Relaxed structures: C22H18N2O2S4

Hydrostatic pressure was applied to C22H18N2O2S4. The atoms and the lattice relaxed at each pressure.

C22H18N2O2S4 (P21/c), relaxed in r2SCAN+D3(BJ) (our DFT code):
{"group": "P2_1/c", "cell": {"a": 18.381, "b": 6.254, "c": 9.068, "beta": 91.64}, "sites": [["C", "4e", 0.0677, 0.5944, 0.7043], ["C", "4e", 0.0728, 0.1081, 0.1425], ["C", "4e", 0.1147, 0.6514, 0.8208], ["C", "4e", 0.124, 0.2469, 0.6976], ["C", "4e", 0.1672, 0.5085, 0.8729], ["C", "4e", 0.1721, 0.1964, 0.3127], ["C", "4e", 0.2308, 0.1517, 0.8648], ["C", "4e", 0.3005, 0.2012, 0.7837], ["C", "4e", 0.3756, 0.6279, 0.2676], ["C", "4e", 0.4115, 0.1363, 0.9368], ["C", "4e", 0.4713, 0.5176, 0.4533], ["H", "4e", 0.0271, 0.7071, 0.6641], ["H", "4e", 0.0363, 0.1555, 0.0524], ["H", "4e", 0.11, 0.6923, 0.3712], ["H", "4e", 0.1269, 0.0881, 0.6503], ["H", "4e", 0.2047, 0.5555, 0.9618], ["H", "4e", 0.215, 0.5134, 0.3421], ["H", "4e", 0.2407, 0.1672, 0.9835], ["H", "4e", 0.2923, 0.1772, 0.6656], ["H", "4e", 0.3176, 0.1343, 0.3038], ["N", "4e", 0.3618, 0.0666, 0.8292], ["O", "4e", 0.4064, 0.1977, 0.5056], ["S", "4e", 0.3243, 0.7468, 0.6448], ["S", "4e", 0.4575, 0.7359, 0.3391]]}

C22H18N2O2S4 (P21/c), relaxed in rVV10 (our DFT code):
{"group": "P2_1/c", "cell": {"a": 18.567, "b": 6.265, "c": 8.946, "beta": 91.75}, "sites": [["C", "4e", 0.0674, 0.5975, 0.704], ["C", "4e", 0.0714, 0.1063, 0.1413], ["C", "4e", 0.1156, 0.6552, 0.8204], ["C", "4e", 0.123, 0.248, 0.6954], ["C", "4e", 0.1684, 0.5113, 0.8716], ["C", "4e", 0.1723, 0.1949, 0.3103], ["C", "4e", 0.2309, 0.1517, 0.8617], ["C", "4e", 0.3006, 0.2022, 0.7801], ["C", "4e", 0.3747, 0.6306, 0.2654], ["C", "4e", 0.4122, 0.138, 0.9348], ["C", "4e", 0.4712, 0.5175, 0.4528], ["H", "4e", 0.0264, 0.7107, 0.6647], ["H", "4e", 0.0338, 0.1542, 0.0515], ["H", "4e", 0.1118, 0.6876, 0.3719], ["H", "4e", 0.1251, 0.0883, 0.6474], ["H", "4e", 0.2067, 0.5589, 0.9606], ["H", "4e", 0.2149, 0.5138, 0.3371], ["H", "4e", 0.2408, 0.1645, 0.9832], ["H", "4e", 0.2927, 0.1789, 0.6593], ["H", "4e", 0.3175, 0.1325, 0.3009], ["N", "4e", 0.3617, 0.0667, 0.8266], ["O", "4e", 0.4082, 0.1921, 0.5032], ["S", "4e", 0.3226, 0.7423, 0.6417], ["S", "4e", 0.4565, 0.7403, 0.3389]]}

C22H18N2O2S4 (P21/c), relaxed in HSE06+D3(BJ) (our DFT code):
{"group": "P2_1/c", "cell": {"a": 18.429, "b": 6.278, "c": 9.081, "beta": 92.09}, "sites": [["C", "4e", 0.0682, 0.5922, 0.7055], ["C", "4e", 0.0731, 0.1089, 0.1439], ["C", "4e", 0.1155, 0.6495, 0.821], ["C", "4e", 0.1247, 0.2479, 0.6982], ["C", "4e", 0.1681, 0.5079, 0.8729], ["C", "4e", 0.1731, 0.1954, 0.3125], ["C", "4e", 0.2316, 0.1534, 0.8646], ["C", "4e", 0.3009, 0.2004, 0.7846], ["C", "4e", 0.3751, 0.6268, 0.2699], ["C", "4e", 0.4119, 0.1369, 0.9365], ["C", "4e", 0.4713, 0.5176, 0.4536], ["H", "4e", 0.0272, 0.7038, 0.6657], ["H", "4e", 0.0363, 0.1567, 0.0544], ["H", "4e", 0.1112, 0.6948, 0.3713], ["H", "4e", 0.1275, 0.09, 0.6506], ["H", "4e", 0.2056, 0.5551, 0.9619], ["H", "4e", 0.2153, 0.5108, 0.3424], ["H", "4e", 0.2416, 0.1688, 0.9831], ["H", "4e", 0.2925, 0.1757, 0.6666], ["H", "4e", 0.3181, 0.1356, 0.3033], ["N", "4e", 0.3618, 0.0669, 0.8306], ["O", "4e", 0.4078, 0.1979, 0.504], ["S", "4e", 0.3237, 0.7492, 0.6474], ["S", "4e", 0.4565, 0.7353, 0.3408]]}

C22H18N2O2S4 (P21/c), relaxed in LDA (CP2K):
{"group": "P2_1/c", "cell": {"a": 18.103, "b": 6.171, "c": 8.654, "beta": 90.61}, "sites": [["C", "4e", 0.0664, 0.6075, 0.7037], ["C", "4e", 0.0698, 0.0971, 0.1384], ["C", "4e", 0.1156, 0.663, 0.8214], ["C", "4e", 0.1215, 0.2461, 0.1916], ["C", "4e", 0.1686, 0.5158, 0.8713], ["C", "4e", 0.1716, 0.1916, 0.3079], ["C", "4e", 0.2297, 0.1515, 0.8586], ["C", "4e", 0.3009, 0.1984, 0.7741], ["C", "4e", 0.3753, 0.6365, 0.2636], ["C", "4e", 0.4121, 0.1375, 0.9322], ["C", "4e", 0.471, 0.5194, 0.4522], ["H", "4e", 0.0246, 0.7243, 0.6659], ["H", "4e", 0.0312, 0.1437, 0.0465], ["H", "4e", 0.112, 0.6776, 0.3758], ["H", "4e", 0.1233, 0.0918, 0.6409], ["H", "4e", 0.2082, 0.5617, 0.962], ["H", "4e", 0.2125, 0.5162, 0.3333], ["H", "4e", 0.239, 0.1628, 0.9844], ["H", "4e", 0.294, 0.1708, 0.6491], ["H", "4e", 0.3183, 0.132, 0.2914], ["N", "4e", 0.3619, 0.0645, 0.8231], ["O", "4e", 0.4082, 0.1887, 0.5002], ["S", "4e", 0.3226, 0.7349, 0.6392], ["S", "4e", 0.457, 0.746, 0.34]]}

C22H18N2O2S4 (P21/c), at 2 GPa, relaxed in r2SCAN+D3(BJ) (our DFT code):
{"group": "P2_1/c", "cell": {"a": 17.842, "b": 5.907, "c": 8.765, "beta": 90.34}, "sites": [["C", "4e", 0.0628, 0.1318, 0.8062], ["C", "4e", 0.0712, 0.5842, 0.3657], ["C", "4e", 0.103, 0.1933, 0.6776], ["C", "4e", 0.1194, 0.7368, 0.2969], ["C", "4e", 0.1534, 0.0437, 0.6124], ["C", "4e", 0.162, 0.6743, 0.1715], ["C", "4e", 0.2212, 0.6687, 0.6127], ["C", "4e", 0.2944, 0.7288, 0.6929], ["C", "4e", 0.3686, 0.1221, 0.2256], ["C", "4e", 0.4088, 0.6463, 0.5493], ["C", "4e", 0.4697, 0.0177, 0.0442], ["H", "4e", 0.0251, 0.247, 0.3576], ["H", "4e", 0.0402, 0.6369, 0.4652], ["H", "4e", 0.0954, 0.1401, 0.1289], ["H", "4e", 0.1251, 0.5943, 0.8431], ["H", "4e", 0.1869, 0.0966, 0.516], ["H", "4e", 0.2072, 0.0068, 0.1378], ["H", "4e", 0.2275, 0.685, 0.4898], ["H", "4e", 0.288, 0.7198, 0.8159], ["H", "4e", 0.3119, 0.6012, 0.162], ["N", "4e", 0.3562, 0.5804, 0.6552], ["O", "4e", 0.4058, 0.6815, 0.9735], ["S", "4e", 0.3136, 0.2434, 0.35], ["S", "4e", 0.4534, 0.2422, 0.1652]]}

C22H18N2O2S4 (P21/c), at 2 GPa, relaxed in rVV10 (our DFT code):
{"group": "P2_1/c", "cell": {"a": 18.095, "b": 5.944, "c": 8.675, "beta": 90.23}, "sites": [["C", "4e", 0.0629, 0.1292, 0.8042], ["C", "4e", 0.07, 0.5872, 0.3645], ["C", "4e", 0.1051, 0.1915, 0.6764], ["C", "4e", 0.1189, 0.7398, 0.2973], ["C", "4e", 0.156, 0.0417, 0.6131], ["C", "4e", 0.1633, 0.6768, 0.173], ["C", "4e", 0.2223, 0.6654, 0.6153], ["C", "4e", 0.2951, 0.7278, 0.6951], ["C", "4e", 0.3685, 0.1244, 0.2272], ["C", "4e", 0.4099, 0.6472, 0.5511], ["C", "4e", 0.4698, 0.0174, 0.0447], ["H", "4e", 0.0247, 0.25, 0.3543], ["H", "4e", 0.0374, 0.6404, 0.4631], ["H", "4e", 0.0984, 0.1418, 0.1267], ["H", "4e", 0.1234, 0.5909, 0.8442], ["H", "4e", 0.1907, 0.0947, 0.517], ["H", "4e", 0.2085, 0.0095, 0.1432], ["H", "4e", 0.2283, 0.6779, 0.4899], ["H", "4e", 0.289, 0.7206, 0.8205], ["H", "4e", 0.3122, 0.6021, 0.1626], ["N", "4e", 0.3567, 0.5796, 0.6569], ["O", "4e", 0.4078, 0.6773, 0.9758], ["S", "4e", 0.3132, 0.2477, 0.3521], ["S", "4e", 0.4529, 0.2452, 0.1654]]}

C22H18N2O2S4 (P21/c), at 2 GPa, relaxed in LDA (CP2K):
{"group": "P2_1/c", "cell": {"a": 17.654, "b": 5.926, "c": 8.395, "beta": 91.59}, "sites": [["C", "4e", 0.0634, 0.1286, 0.8051], ["C", "4e", 0.0687, 0.5872, 0.3668], ["C", "4e", 0.1078, 0.1886, 0.6782], ["C", "4e", 0.1176, 0.7421, 0.3013], ["C", "4e", 0.159, 0.0368, 0.6173], ["C", "4e", 0.164, 0.6817, 0.1779], ["C", "4e", 0.2227, 0.6586, 0.6222], ["C", "4e", 0.2964, 0.7143, 0.709], ["C", "4e", 0.3713, 0.1343, 0.2318], ["C", "4e", 0.4103, 0.6448, 0.5586], ["C", "4e", 0.4701, 0.0195, 0.0463], ["H", "4e", 0.0243, 0.248, 0.3532], ["H", "4e", 0.0341, 0.6388, 0.4662], ["H", "4e", 0.102, 0.1434, 0.126], ["H", "4e", 0.1208, 0.5871, 0.8496], ["H", "4e", 0.1961, 0.088, 0.5214], ["H", "4e", 0.2073, 0.017, 0.149], ["H", "4e", 0.229, 0.6711, 0.4925], ["H", "4e", 0.2907, 0.695, 0.8384], ["H", "4e", 0.3136, 0.6106, 0.1854], ["N", "4e", 0.3584, 0.5729, 0.6662], ["O", "4e", 0.4076, 0.6755, 0.9864], ["S", "4e", 0.3158, 0.2388, 0.8562], ["S", "4e", 0.4551, 0.2483, 0.6633]]}
